Relaxed structures: HfCuIr2Co2Al2

Biaxial strain was applied to HfCuIr2Co2Al2 in the (001) plane. Positive strain is tensile. The atoms and the rest of the lattice relaxed, so that the only stress is the imposed one.

HfCuIr2Co2Al2 (P-4m2), relaxed in r2SCAN (VASP):
{"group": "P-4m2", "cell": {"a": 4.219, "c": 6.005}, "sites": [["Al", "1b", 0.5, 0.5, 0], ["Al", "1d", 0, 0, 0.5], ["Co", "2g", 0, 0.5, 0.2629], ["Cu", "1c", 0.5, 0.5, 0.5], ["Hf", "1a", 0, 0, 0], ["Ir", "2g", 0, 0.5, 0.74]]}

HfCuIr2Co2Al2 (P-4m2), -3% biaxial strain in the (001) plane, relaxed in r2SCAN (VASP):
{"group": "P-4m2", "cell": {"a": 4.093, "c": 6.273}, "sites": [["Al", "1b", 0.5, 0.5, 0], ["Al", "1d", 0, 0, 0.5], ["Co", "2g", 0, 0.5, 0.2638], ["Cu", "1c", 0.5, 0.5, 0.5], ["Hf", "1a", 0, 0, 0], ["Ir", "2g", 0, 0.5, 0.7401]]}

HfCuIr2Co2Al2 (P-4m2), -3% biaxial strain in the (001) plane, relaxed in PBEsol (VASP):
{"group": "P-4m2", "cell": {"a": 4.074, "c": 6.296}, "sites": [["Al", "1b", 0.5, 0.5, 0], ["Al", "1d", 0, 0, 0.5], ["Co", "2g", 0, 0.5, 0.2646], ["Cu", "1c", 0.5, 0.5, 0.5], ["Hf", "1a", 0, 0, 0], ["Ir", "2g", 0, 0.5, 0.7392]]}

HfCuIr2Co2Al2 (P-4m2), -1.5% biaxial strain in the (001) plane, relaxed in r2SCAN (VASP):
{"group": "P-4m2", "cell": {"a": 4.156, "c": 6.119}, "sites": [["Al", "1b", 0.5, 0.5, 0], ["Al", "1d", 0, 0, 0.5], ["Co", "2g", 0, 0.5, 0.2628], ["Cu", "1c", 0.5, 0.5, 0.5], ["Hf", "1a", 0, 0, 0], ["Ir", "2g", 0, 0.5, 0.7403]]}

HfCuIr2Co2Al2 (P-4m2), -1.5% biaxial strain in the (001) plane, relaxed in PBEsol (VASP):
{"group": "P-4m2", "cell": {"a": 4.137, "c": 6.131}, "sites": [["Al", "1b", 0.5, 0.5, 0], ["Al", "1d", 0, 0, 0.5], ["Co", "2g", 0, 0.5, 0.2636], ["Cu", "1c", 0.5, 0.5, 0.5], ["Hf", "1a", 0, 0, 0], ["Ir", "2g", 0, 0.5, 0.7392]]}

HfCuIr2Co2Al2 (P-4m2), +1.5% biaxial strain in the (001) plane, relaxed in r2SCAN (VASP):
{"group": "P-4m2", "cell": {"a": 4.282, "c": 5.912}, "sites": [["Al", "1b", 0.5, 0.5, 0], ["Al", "1d", 0, 0, 0.5], ["Co", "2g", 0, 0.5, 0.2635], ["Cu", "1c", 0.5, 0.5, 0.5], ["Hf", "1a", 0, 0, 0], ["Ir", "2g", 0, 0.5, 0.7397]]}

HfCuIr2Co2Al2 (P-4m2), +1.5% biaxial strain in the (001) plane, relaxed in PBEsol (VASP):
{"group": "P-4m2", "cell": {"a": 4.263, "c": 5.898}, "sites": [["Al", "1b", 0.5, 0.5, 0], ["Al", "1d", 0, 0, 0.5], ["Co", "2g", 0, 0.5, 0.2636], ["Cu", "1c", 0.5, 0.5, 0.5], ["Hf", "1a", 0, 0, 0], ["Ir", "2g", 0, 0.5, 0.7386]]}

HfCuIr2Co2Al2 (P-4m2), +3% biaxial strain in the (001) plane, relaxed in r2SCAN (VASP):
{"group": "P-4m2", "cell": {"a": 4.346, "c": 5.834}, "sites": [["Al", "1b", 0.5, 0.5, 0], ["Al", "1d", 0, 0, 0.5], ["Co", "2g", 0, 0.5, 0.2642], ["Cu", "1c", 0.5, 0.5, 0.5], ["Hf", "1a", 0, 0, 0], ["Ir", "2g", 0, 0.5, 0.7394]]}

HfCuIr2Co2Al2 (P-4m2), +3% biaxial strain in the (001) plane, relaxed in PBEsol (VASP):
{"group": "P-4m2", "cell": {"a": 4.326, "c": 5.814}, "sites": [["Al", "1b", 0.5, 0.5, 0], ["Al", "1d", 0, 0, 0.5], ["Co", "2g", 0, 0.5, 0.2641], ["Cu", "1c", 0.5, 0.5, 0.5], ["Hf", "1a", 0, 0, 0], ["Ir", "2g", 0, 0.5, 0.7383]]}

HfCuIr2Co2Al2 (P-4m2), +3% biaxial strain in the (001) plane, other dimensions held, relaxed in r2SCAN (VASP):
{"group": "P-4m2", "cell": {"a": 4.346, "c": 6.003}, "sites": [["Al", "1b", 0.5, 0.5, 0], ["Al", "1d", 0, 0, 0.5], ["Co", "2g", 0, 0.5, 0.2641], ["Cu", "1c", 0.5, 0.5, 0.5], ["Hf", "1a", 0, 0, 0], ["Ir", "2g", 0, 0.5, 0.7409]]}

HfCuIr2Co2Al2 (P-4m2), +3% biaxial strain in the (001) plane, other dimensions held, relaxed in PBEsol (VASP):
{"group": "P-4m2", "cell": {"a": 4.326, "c": 5.998}, "sites": [["Al", "1b", 0.5, 0.5, 0], ["Al", "1d", 0, 0, 0.5], ["Co", "2g", 0, 0.5, 0.2643], ["Cu", "1c", 0.5, 0.5, 0.5], ["Hf", "1a", 0, 0, 0], ["Ir", "2g", 0, 0.5, 0.7397]]}
